Relaxed structures: CaAu2In

Films of CaAu2In with (10-10) faces were cut to different thicknesses. Each has the bulk's composition, and bare surfaces. Indices refer to the conventional cell of the ordered crystal (P63/mmc). The in-plane lattice was held at the bulk's, and all atoms relaxed.

CaAu2In (P63/mmc), relaxed in PBEsol:
{"group": "P6_3/mmc", "cell": {"a": 4.703, "c": 9.023}, "sites": [["Au", "4f", "1/3", "2/3", 0.5904], ["Ca", "2c", "1/3", "2/3", 0.25], ["In", "2a", 0, 0, 0]]}

The (10-10) surface of CaAu2In (P63/mmc), 4.1 Å film, relaxed in r2SCAN:
8
Lattice="4.7328 0 0 0 9.149 0 0 0 15.7154" pbc="T T F"
Au 0 5.452 6.487
Au 0 8.271 6.487
Ca 0 2.287 6.686
In 2.366 0 7.858
In 2.366 4.574 7.858
Ca 0 6.862 9.029
Au 0 0.878 9.228
Au 0 3.697 9.228

The (10-10) surface of CaAu2In (P63/mmc), 4.1 Å film, relaxed in PBEsol:
8
Lattice="4.7031 0 0 0 9.0234 0 0 0 15.7154" pbc="T T F"
Au 0 5.385 6.543
Au 0 8.15 6.543
Ca 0 2.256 6.644
In 2.352 0 7.858
In 2.352 4.512 7.858
Ca 0 6.768 9.071
Au 0 0.873 9.173
Au 0 3.638 9.173

The (10-10) surface of CaAu2In (P63/mmc), 8.1 Å film, relaxed in r2SCAN:
16
Lattice="4.7328 0 0 0 9.149 0 0 0 19.7884" pbc="T T F"
Au 0 5.481 6.605
Au 0 8.242 6.605
Ca 0 2.287 6.72
In 2.366 0.097 7.626
In 2.366 4.477 7.626
Ca 0 6.862 9.25
Au 0 0.806 9.4
Au 0 3.768 9.4
Au 2.366 5.381 10.388
Au 2.366 8.343 10.388
Ca 2.366 2.287 10.538
In 0 4.672 12.163
In 0 9.051 12.163
Ca 2.366 6.862 13.068
Au 2.366 0.906 13.184
Au 2.366 3.668 13.184

The (10-10) surface of CaAu2In (P63/mmc), 8.1 Å film, relaxed in PBEsol:
16
Lattice="4.7031 0 0 0 9.0234 0 0 0 19.7884" pbc="T T F"
Ca 0 2.256 6.712
Au 0 5.404 6.65
Au 0 8.131 6.65
In 2.352 0.089 7.678
In 2.352 4.423 7.678
Ca 0 6.768 9.272
Au 0 0.794 9.36
Au 0 3.718 9.36
Au 2.352 5.305 10.429
Au 2.352 8.23 10.429
Ca 2.352 2.256 10.517
In 0 4.601 12.111
In 0 8.935 12.111
Au 2.352 0.893 13.138
Au 2.352 3.619 13.138
Ca 2.352 6.768 13.076

The (10-10) surface of CaAu2In (P63/mmc), 12.2 Å film, relaxed in r2SCAN:
24
Lattice="4.7328 0 0 0 9.149 0 0 0 23.8615" pbc="T T F"
Ca 0 2.287 6.613
Au 0 5.485 6.628
Au 0 8.239 6.628
In 2.366 0.086 7.68
In 2.366 4.488 7.68
Au 0 0.849 9.257
Au 0 3.725 9.257
Ca 0 6.862 9.254
Au 2.366 5.375 10.478
Au 2.366 8.348 10.478
Ca 2.366 2.287 10.607
In 0 0 11.931
In 0 4.574 11.931
Ca 2.366 6.862 13.255
Au 2.366 0.8 13.383
Au 2.366 3.774 13.383
Ca 0 2.287 14.607
Au 0 5.424 14.605
Au 0 8.3 14.605
In 2.366 4.661 16.181
In 2.366 9.063 16.181
Au 0 0.91 17.233
Au 0 3.664 17.233
Ca 0 6.862 17.249

The (10-10) surface of CaAu2In (P63/mmc), 12.2 Å film, relaxed in PBEsol:
24
Lattice="4.7031 0 0 0 9.0234 0 0 0 23.8615" pbc="T T F"
Ca 0 2.256 6.638
Au 0 5.405 6.671
Au 0 8.13 6.671
In 2.352 0.069 7.722
In 2.352 4.442 7.722
Au 0 0.832 9.261
Au 0 3.68 9.261
Ca 0 6.768 9.277
Au 2.352 5.303 10.506
Au 2.352 8.232 10.506
Ca 2.352 2.256 10.603
In 0 0 11.931
In 0 4.512 11.931
Ca 2.352 6.768 13.259
Au 2.352 0.791 13.355
Au 2.352 3.721 13.355
Ca 0 2.256 14.584
Au 0 5.344 14.6
Au 0 8.191 14.6
In 2.352 4.581 16.139
In 2.352 8.954 16.139
Au 0 0.893 17.191
Au 0 3.619 17.191
Ca 0 6.768 17.224
